Relaxed structures: C4H5N3Se

Hydrostatic pressure was applied to C4H5N3Se. The atoms and the lattice relaxed at each pressure.

C4H5N3Se (P-1), relaxed in rev-vdW-DF2 (Quantum ESPRESSO):
{"group": "P-1", "cell": {"a": 6.561, "b": 6.578, "c": 6.95, "alpha": 75.52, "beta": 82.83, "gamma": 84.66}, "sites": [["C", "2i", 0.0669, 0.6733, 0.1835], ["C", "2i", 0.2133, 0.8093, 0.2406], ["C", "2i", 0.358, 0.8071, 0.7252], ["C", "2i", 0.4413, 0.5001, 0.2561], ["H", "2i", 0.0636, 0.7032, 0.0207], ["H", "2i", 0.0893, 0.3119, 0.7416], ["H", "2i", 0.1685, 0.8269, 0.3953], ["H", "2i", 0.2126, 0.9678, 0.138], ["H", "2i", 0.4556, 0.2047, 0.7653], ["N", "2i", 0.3187, 0.9869, 0.7225], ["N", "2i", 0.377, 0.6066, 0.731], ["N", "2i", 0.4212, 0.7087, 0.2263], ["Se", "2i", 0.1801, 0.381, 0.2796]]}

C4H5N3Se (P-1), relaxed in HSE06+D3 (VASP):
{"group": "P-1", "cell": {"a": 6.54, "b": 6.591, "c": 7.152, "alpha": 75.1, "beta": 83.17, "gamma": 84.11}, "sites": [["C", "2i", 0.0677, 0.6759, 0.1866], ["C", "2i", 0.2144, 0.8087, 0.2428], ["C", "2i", 0.3599, 0.8071, 0.7263], ["C", "2i", 0.4409, 0.4995, 0.2573], ["H", "2i", 0.0617, 0.7096, 0.0303], ["H", "2i", 0.0863, 0.3088, 0.7412], ["H", "2i", 0.1694, 0.8267, 0.3904], ["H", "2i", 0.2145, 0.965, 0.1434], ["H", "2i", 0.4574, 0.2114, 0.7614], ["N", "2i", 0.324, 0.9845, 0.7256], ["N", "2i", 0.3786, 0.6081, 0.7299], ["N", "2i", 0.4206, 0.7055, 0.2322], ["Se", "2i", 0.1816, 0.3865, 0.275]]}

C4H5N3Se (P-1), at 3 GPa, relaxed in r2SCAN+D3(BJ) (our DFT code):
{"group": "P-1", "cell": {"a": 6.191, "b": 6.33, "c": 6.613, "alpha": 70.93, "beta": 82.03, "gamma": 85.97}, "sites": [["C", "2i", 0.0552, 0.6994, 0.1647], ["C", "2i", 0.2133, 0.8435, 0.212], ["C", "2i", 0.3517, 0.8031, 0.6995], ["C", "2i", 0.4399, 0.5169, 0.2551], ["H", "2i", 0.0499, 0.7352, 0.9939], ["H", "2i", 0.1059, 0.2897, 0.7524], ["H", "2i", 0.1643, 0.8628, 0.3703], ["H", "2i", 0.2196, 0.0092, 0.0921], ["H", "2i", 0.4447, 0.1803, 0.7707], ["N", "2i", 0.3051, 0.989, 0.6869], ["N", "2i", 0.3727, 0.5942, 0.7163], ["N", "2i", 0.4284, 0.7371, 0.2059], ["Se", "2i", 0.1644, 0.393, 0.282]]}

C4H5N3Se (P-1), at 3 GPa, relaxed in rVV10 (our DFT code):
{"group": "P-1", "cell": {"a": 6.242, "b": 6.349, "c": 6.663, "alpha": 70.19, "beta": 82.01, "gamma": 86.54}, "sites": [["C", "2i", 0.0544, 0.7016, 0.1652], ["C", "2i", 0.2147, 0.8451, 0.2114], ["C", "2i", 0.3512, 0.8039, 0.6983], ["C", "2i", 0.4395, 0.5165, 0.2545], ["H", "2i", 0.0469, 0.7406, 0.994], ["H", "2i", 0.1054, 0.2904, 0.7489], ["H", "2i", 0.1668, 0.8623, 0.3705], ["H", "2i", 0.2229, 0.0134, 0.0911], ["H", "2i", 0.4438, 0.1784, 0.771], ["N", "2i", 0.3025, 0.9907, 0.6837], ["N", "2i", 0.3736, 0.5937, 0.7172], ["N", "2i", 0.429, 0.7386, 0.2049], ["Se", "2i", 0.1616, 0.3893, 0.2814]]}

C4H5N3Se (P-1), at 3 GPa, relaxed in HSE06+D3 (VASP):
{"group": "P-1", "cell": {"a": 6.227, "b": 6.349, "c": 6.704, "alpha": 71.21, "beta": 82.25, "gamma": 85.59}, "sites": [["C", "2i", 0.0553, 0.6963, 0.1698], ["C", "2i", 0.2114, 0.8406, 0.2156], ["C", "2i", 0.3517, 0.8016, 0.704], ["C", "2i", 0.4397, 0.5168, 0.255], ["H", "2i", 0.0466, 0.7324, 0.0016], ["H", "2i", 0.1042, 0.2932, 0.7472], ["H", "2i", 0.1623, 0.8622, 0.3707], ["H", "2i", 0.216, 0.0049, 0.0972], ["H", "2i", 0.4482, 0.1814, 0.7709], ["N", "2i", 0.3084, 0.9871, 0.6924], ["N", "2i", 0.3733, 0.5932, 0.7199], ["N", "2i", 0.4251, 0.7348, 0.2109], ["Se", "2i", 0.1677, 0.3936, 0.2812]]}

C4H5N3Se (P-1), at 4.5 GPa, relaxed in r2SCAN+D3(BJ) (our DFT code):
{"group": "P-1", "cell": {"a": 6.155, "b": 6.226, "c": 6.458, "alpha": 71.94, "beta": 81.25, "gamma": 85.93}, "sites": [["C", "2i", 0.0537, 0.6968, 0.1614], ["C", "2i", 0.2088, 0.8487, 0.2066], ["C", "2i", 0.3484, 0.8018, 0.6952], ["C", "2i", 0.4399, 0.5206, 0.2543], ["H", "2i", 0.0505, 0.7267, 0.9878], ["H", "2i", 0.1097, 0.2923, 0.754], ["H", "2i", 0.1565, 0.8733, 0.3672], ["H", "2i", 0.2139, 0.0136, 0.083], ["H", "2i", 0.4472, 0.171, 0.774], ["N", "2i", 0.2999, 0.9905, 0.6803], ["N", "2i", 0.3711, 0.5894, 0.7151], ["N", "2i", 0.4269, 0.7438, 0.2004], ["Se", "2i", 0.1657, 0.3906, 0.284]]}

C4H5N3Se (P-1), at 4.5 GPa, relaxed in rVV10 (our DFT code):
{"group": "P-1", "cell": {"a": 6.202, "b": 6.258, "c": 6.528, "alpha": 70.68, "beta": 81.52, "gamma": 86.58}, "sites": [["C", "2i", 0.0526, 0.7001, 0.1615], ["C", "2i", 0.2111, 0.8499, 0.2058], ["C", "2i", 0.3489, 0.8036, 0.6935], ["C", "2i", 0.4391, 0.5194, 0.2543], ["H", "2i", 0.0467, 0.7348, 0.9877], ["H", "2i", 0.1092, 0.292, 0.7515], ["H", "2i", 0.1608, 0.8704, 0.3671], ["H", "2i", 0.2184, 0.0185, 0.0823], ["H", "2i", 0.4455, 0.1707, 0.7741], ["N", "2i", 0.2987, 0.9927, 0.6772], ["N", "2i", 0.3726, 0.5905, 0.7144], ["N", "2i", 0.4279, 0.7445, 0.1996], ["Se", "2i", 0.1618, 0.387, 0.2842]]}

C4H5N3Se (P-1), at 4.5 GPa, relaxed in rev-vdW-DF2 (Quantum ESPRESSO):
{"group": "P-1", "cell": {"a": 6.201, "b": 6.239, "c": 6.456, "alpha": 71.53, "beta": 81.46, "gamma": 86.28}, "sites": [["C", "2i", 0.0541, 0.6963, 0.1608], ["C", "2i", 0.2091, 0.8482, 0.2065], ["C", "2i", 0.3492, 0.8031, 0.695], ["C", "2i", 0.4394, 0.5202, 0.254], ["H", "2i", 0.0507, 0.7272, 0.9844], ["H", "2i", 0.1103, 0.294, 0.7537], ["H", "2i", 0.1572, 0.8701, 0.3704], ["H", "2i", 0.2138, 0.017, 0.0824], ["H", "2i", 0.4462, 0.1679, 0.7737], ["N", "2i", 0.3005, 0.9937, 0.6787], ["N", "2i", 0.3717, 0.5899, 0.7161], ["N", "2i", 0.4267, 0.7448, 0.1992], ["Se", "2i", 0.1646, 0.3873, 0.2866]]}

C4H5N3Se (P-1), at 4.5 GPa, relaxed in HSE06+D3 (VASP):
{"group": "P-1", "cell": {"a": 6.172, "b": 6.248, "c": 6.529, "alpha": 72.23, "beta": 81.55, "gamma": 85.68}, "sites": [["C", "2i", 0.0536, 0.6955, 0.1662], ["C", "2i", 0.2084, 0.8468, 0.21], ["C", "2i", 0.3482, 0.8002, 0.6994], ["C", "2i", 0.4399, 0.5208, 0.2543], ["H", "2i", 0.0469, 0.7256, 0.995], ["H", "2i", 0.1084, 0.2931, 0.7491], ["H", "2i", 0.1565, 0.8739, 0.3677], ["H", "2i", 0.2128, 0.0102, 0.0876], ["H", "2i", 0.4484, 0.1725, 0.7743], ["N", "2i", 0.3027, 0.9885, 0.6848], ["N", "2i", 0.3713, 0.5885, 0.7189], ["N", "2i", 0.4249, 0.7416, 0.2054], ["Se", "2i", 0.1672, 0.3926, 0.2837]]}
